Relaxed structures: Ga2Al4PAs5

In Ga2Al4PAs5, every P atom was replaced by N or Sb. Each began in the structure of Ga2Al4PAs5, and the atoms and the lattice relaxed within its symmetry.

Ga2Al4NAs5 (P3m1), unstable to distortion according to a learned potential, relaxed in PBEsol (VASP):
{"group": "P3m1", "cell": {"a": 3.874, "c": 19.024}, "sites": [["Al", "1a", 0, 0, 0.1715], ["Al", "1a", 0, 0, 0.5254], ["Al", "1a", 0, 0, 0.8192], ["Al", "1c", "2/3", "1/3", 0.6439], ["As", "1a", 0, 0, 0.3012], ["As", "1a", 0, 0, 0.9491], ["As", "1c", "2/3", "1/3", 0.1247], ["As", "1c", "2/3", "1/3", 0.4764], ["As", "1c", "2/3", "1/3", 0.7731], ["Ga", "1c", "2/3", "1/3", 0.3478], ["Ga", "1c", "2/3", "1/3", 0.996], ["N", "1a", 0, 0, 0.6237]]}
